Orthorhombic Li6Be3Si2Ge from first principles

This crystal was modelled from Li2ZnSi (F-43m) by replacing Zn by Be, then replacing 33.3% of the Si by Ge in an ordered pattern.

Method
GPAW relaxed the cell in PBEsol, with GPAW's PBE PAW data sets, plane waves to 350 eV, Gaussian smearing of 0.02 eV. A copy was also relaxed with the hybrid HSE06 (VASP), the machine-learned potential SevenNet-l3i5 and r2SCAN (GPAW).

Computing times, on virtual CPUs of a shared Intel Xeon server
Method | k-points | One run
PBEsol (GPAW) | 7×7×7 | 66 s on 2 CPUs
r2SCAN (GPAW) | 7×7×7 | 3.6 min on 2 CPUs
OFR2 (VASP) | 7×7×7 | not given
HSEsol (VASP) | 4×4×4 | not given
HSE06 (VASP) | 4×4×4 | not given
SevenNet-l3i5 | n/a | 1.1 s on 1 CPU
One run is the wall time to compute the 12-atom cell from scratch, at fixed geometry with those k-points, plus any analysis of its bands, orbitals and charges, which differs between methods. Semilocal runs correct the energies, forces and stresses of HSE06 (VASP) for a coarse k-mesh, and a single run's time leaves them out.

The HSE06 k-mesh is coarse, which can put its gap about 0.05 eV off.

Structure
The crystal is orthorhombic (Imm2). Its primitive cell in extended XYZ format, in Å:
12
Lattice="2.8803 -2.8803 0 0 0 -5.7582 2.8795 5.7597 2.8791" pbc="T T T"
Li 5.755 2.874 2.875
Li 2.885 2.885 -0.004
Li 2.88 0 -2.871
Li 1.446 -1.434 -4.313
Li 4.314 1.434 1.445
Li 1.44 1.44 -1.45
Ge 1.44 1.44 -4.324
Si 4.318 4.318 1.442
Si 4.321 1.441 -1.437
Be 2.899 2.899 -2.863
Be 2.88 0 -0.033
Be 5.74 2.86 0.016

Properties
Property | PBEsol | HSE06 | SevenNet-l3i5 | r2SCAN
Band gap (eV) | 0.23 | 0.68 | n/a | 0.44
Formation energy (eV/atom) | −0.189 | −0.206 | −0.197 | −0.187
Volume per atom (Å³) | 11.94 | 11.78 | 12.13 | 12.04
Bulk modulus (GPa) | 65 | n/a | 66 | 64
Harmonic-mean hole mass (m_e) | n/a | n/a | n/a | 0.12
Shear modulus (GPa) | 61 | n/a | 28 | 62
Debye temperature from elasticity (K) | 739 | n/a | 508 | 747

Stability
At 0 K, PBEsol finds no imaginary vibration at the zone centre.